Relaxed structures: HfPt4Se9Te

One point defect at a time was put into HfPt4Se9Te: Se vacancy (site 1 of 9); Se vacancy (site 6 of 9); Pt vacancy (site 2 of 4). The perfect cell has 45 atoms. Its lattice was held, and the atoms relaxed.

HfPt4Se9Te (P3m1), relaxed in rVV10:
{"group": "P3m1", "cell": {"a": 3.831, "c": 27.348}, "sites": [["Hf", "1a", 0, 0, 0.4076], ["Pt", "1a", 0, 0, 0.1819], ["Pt", "1a", 0, 0, 0.6165], ["Pt", "1a", 0, 0, 0.805], ["Pt", "1a", 0, 0, 0.9934], ["Se", "1b", "1/3", "2/3", 0.134], ["Se", "1b", "1/3", "2/3", 0.5683], ["Se", "1b", "1/3", "2/3", 0.757], ["Se", "1b", "1/3", "2/3", 0.9454], ["Se", "1c", "2/3", "1/3", 0.0414], ["Se", "1c", "2/3", "1/3", 0.23], ["Se", "1c", "2/3", "1/3", 0.4637], ["Se", "1c", "2/3", "1/3", 0.6643], ["Se", "1c", "2/3", "1/3", 0.8531], ["Te", "1b", "1/3", "2/3", 0.3384]]}

A neutral Se vacancy (site 1 of 9) in HfPt4Se9Te (P3m1), 45-atom cell, relaxed in r2SCAN+D3(BJ):
{"group": "P31m", "cell": {"a": 6.489, "c": 27.562}, "sites": [["Hf", "3c", 0, 0.6666, 0.4092], ["Pt", "3c", 0, 0.6657, 0.9897], ["Pt", "3c", 0, 0.666, 0.6205], ["Pt", "3c", 0, 0.6666, 0.1797], ["Pt", "3c", 0, 0.6696, 0.8042], ["Se", "1a", 0, 0, 0.0357], ["Se", "1a", 0, 0, 0.2267], ["Se", "1a", 0, 0, 0.4645], ["Se", "1a", 0, 0, 0.6679], ["Se", "2b", "1/3", "2/3", 0.0365], ["Se", "2b", "1/3", "2/3", 0.2268], ["Se", "2b", "1/3", "2/3", 0.4645], ["Se", "2b", "1/3", "2/3", 0.6666], ["Se", "2b", "1/3", "2/3", 0.851], ["Se", "3c", 0, 0.3228, 0.7599], ["Se", "3c", 0, 0.3306, 0.9427], ["Se", "3c", 0, 0.3328, 0.5735], ["Se", "3c", 0, 0.3333, 0.1331], ["Te", "3c", 0, 0.3333, 0.3411]]}

A neutral Se vacancy (site 1 of 9) in HfPt4Se9Te (P3m1), 45-atom cell, relaxed in rVV10:
{"group": "P31m", "cell": {"a": 6.636, "c": 27.348}, "sites": [["Hf", "3c", 0, 0.6665, 0.4083], ["Pt", "3c", 0, 0.6655, 0.9914], ["Pt", "3c", 0, 0.6656, 0.6186], ["Pt", "3c", 0, 0.6666, 0.1807], ["Pt", "3c", 0, 0.6701, 0.8048], ["Se", "1a", 0, 0, 0.0386], ["Se", "1a", 0, 0, 0.2288], ["Se", "1a", 0, 0, 0.4645], ["Se", "1a", 0, 0, 0.6676], ["Se", "2b", "1/3", "2/3", 0.0395], ["Se", "2b", "1/3", "2/3", 0.229], ["Se", "2b", "1/3", "2/3", 0.4644], ["Se", "2b", "1/3", "2/3", 0.6661], ["Se", "2b", "1/3", "2/3", 0.8527], ["Se", "3c", 0, 0.3206, 0.7591], ["Se", "3c", 0, 0.331, 0.9429], ["Se", "3c", 0, 0.3322, 0.5705], ["Se", "3c", 0, 0.3334, 0.1328], ["Te", "3c", 0, 0.3333, 0.339]]}

A neutral Se vacancy (site 6 of 9) in HfPt4Se9Te (P3m1), 45-atom cell, relaxed in r2SCAN+D3(BJ):
{"group": "P31m", "cell": {"a": 6.489, "c": 27.562}, "sites": [["Hf", "3c", 0, 0.3335, 0.4111], ["Pt", "3c", 0, 0.3306, 0.6189], ["Pt", "3c", 0, 0.3334, 0.1823], ["Pt", "3c", 0, 0.3335, 0.9919], ["Pt", "3c", 0, 0.3341, 0.8015], ["Se", "1a", 0, 0, 0.1356], ["Se", "1a", 0, 0, 0.7534], ["Se", "1a", 0, 0, 0.945], ["Se", "2b", "1/3", "2/3", 0.1357], ["Se", "2b", "1/3", "2/3", 0.5719], ["Se", "2b", "1/3", "2/3", 0.7552], ["Se", "2b", "1/3", "2/3", 0.9452], ["Se", "3c", 0, 0.6666, 0.2292], ["Se", "3c", 0, 0.6667, 0.0386], ["Se", "3c", 0, 0.667, 0.4662], ["Se", "3c", 0, 0.6675, 0.8481], ["Se", "3c", 0, 0.6777, 0.6631], ["Te", "1a", 0, 0, 0.3429], ["Te", "2b", "1/3", "2/3", 0.343]]}

A neutral Se vacancy (site 6 of 9) in HfPt4Se9Te (P3m1), 45-atom cell, relaxed in rVV10:
{"group": "P31m", "cell": {"a": 6.636, "c": 27.348}, "sites": [["Hf", "3c", 0, 0.3335, 0.4101], ["Pt", "3c", 0, 0.3308, 0.6172], ["Pt", "3c", 0, 0.3334, 0.1825], ["Pt", "3c", 0, 0.3338, 0.9925], ["Pt", "3c", 0, 0.3346, 0.803], ["Se", "1a", 0, 0, 0.1345], ["Se", "1a", 0, 0, 0.7532], ["Se", "1a", 0, 0, 0.9442], ["Se", "2b", "1/3", "2/3", 0.1346], ["Se", "2b", "1/3", "2/3", 0.5693], ["Se", "2b", "1/3", "2/3", 0.7553], ["Se", "2b", "1/3", "2/3", 0.9445], ["Se", "3c", 0, 0.6667, 0.2308], ["Se", "3c", 0, 0.6669, 0.0406], ["Se", "3c", 0, 0.6669, 0.466], ["Se", "3c", 0, 0.6684, 0.851], ["Se", "3c", 0, 0.6802, 0.6629], ["Te", "1a", 0, 0, 0.3407], ["Te", "2b", "1/3", "2/3", 0.3407]]}

A neutral Pt vacancy (site 2 of 4) in HfPt4Se9Te (P3m1), 45-atom cell, relaxed in r2SCAN+D3(BJ):
44
Lattice="5.6192 3.2443 0 0 -6.4885 0 0 0 -27.5622" pbc="T T T"
Pt 1.871 -3.241 -27.091
Pt 5.617 -3.24 -27.1
Pt 3.744 0.004 -27.091
Se 3.73 -4.33 -25.792
Se 1.885 -1.086 -25.791
Se 5.617 -1.062 -25.791
Se 1.93 -5.369 -23.517
Se 3.676 -2.125 -23.516
Se 5.612 1.009 -23.516
Pt 1.866 -3.243 -22.211
Pt 3.739 0.001 -22.211
Se 3.676 -4.361 -20.909
Se 1.93 -1.118 -20.907
Se 5.612 -1.006 -20.907
Se 1.877 -5.4 -18.615
Se 3.726 -2.156 -18.615
Se 5.611 1.068 -18.615
Pt 1.865 -3.244 -17.328
Pt 5.611 -3.244 -17.315
Pt 3.738 0 -17.328
Se 3.737 -4.326 -16.031
Se 1.867 -1.082 -16.031
Se 5.612 -1.079 -16.031
Se 1.879 -5.399 -12.875
Se 0.006 -2.154 -12.875
Se 3.753 -2.155 -12.875
Hf 0.006 -6.48 -11.355
Hf 1.88 -3.236 -11.356
Hf 3.753 0.009 -11.356
Te 0.007 -4.317 -9.471
Te 3.752 -4.317 -9.471
Te 1.88 -1.073 -9.471
Se 1.877 -5.4 -6.141
Se 0.004 -2.155 -6.141
Se 3.751 -2.156 -6.141
Pt 0.004 -6.481 -4.844
Pt 1.877 -3.237 -4.842
Pt 3.75 0.007 -4.842
Se 0.004 -4.319 -3.554
Se 3.75 -4.318 -3.554
Se 1.877 -1.074 -3.554
Se 1.871 -5.403 -0.815
Se 3.744 -2.159 -0.815
Se 5.617 1.085 -0.815

A neutral Pt vacancy (site 2 of 4) in HfPt4Se9Te (P3m1), 45-atom cell, relaxed in rVV10:
44
Lattice="5.747 3.318 0 0 -6.636 0 0 0 -27.3481" pbc="T T T"
Pt 1.915 -3.313 -27.024
Pt 5.746 -3.313 -27.029
Pt 3.83 0.005 -27.024
Se 3.813 -4.429 -25.688
Se 1.932 -1.111 -25.688
Se 5.746 -1.081 -25.688
Se 1.977 -5.49 -23.368
Se 0 -2.278 -23.367
Se 3.77 -2.172 -23.367
Pt 1.916 -3.313 -22.035
Pt 3.831 0.005 -22.035
Se 3.771 -4.453 -20.707
Se 0 -4.35 -20.706
Se 1.976 -1.136 -20.706
Se 1.93 -5.517 -18.362
Se 0 -2.223 -18.362
Se 3.817 -2.199 -18.362
Pt 0 -6.631 -17.032
Pt 1.916 -3.313 -17.042
Pt 3.831 0.005 -17.042
Se 0 -4.419 -15.727
Se 3.831 -4.419 -15.727
Se 1.916 -1.101 -15.727
Se 1.912 -5.527 -12.735
Se 3.83 -2.209 -12.735
Se 5.744 1.111 -12.735
Hf 1.913 -3.314 -11.203
Hf 5.744 -3.314 -11.201
Hf 3.829 0.004 -11.203
Te 3.828 -4.421 -9.302
Te 1.913 -1.103 -9.302
Te 5.744 -1.102 -9.302
Se 1.912 -5.527 -6.204
Se 3.831 -2.209 -6.204
Se 5.745 1.112 -6.204
Pt 1.914 -3.314 -4.883
Pt 5.745 -3.314 -4.884
Pt 3.829 0.004 -4.883
Se 3.829 -4.421 -3.568
Se 1.914 -1.103 -3.568
Se 5.745 -1.101 -3.568
Se 1.914 -5.526 -0.985
Se 3.831 -2.208 -0.985
Se 5.746 1.112 -0.985
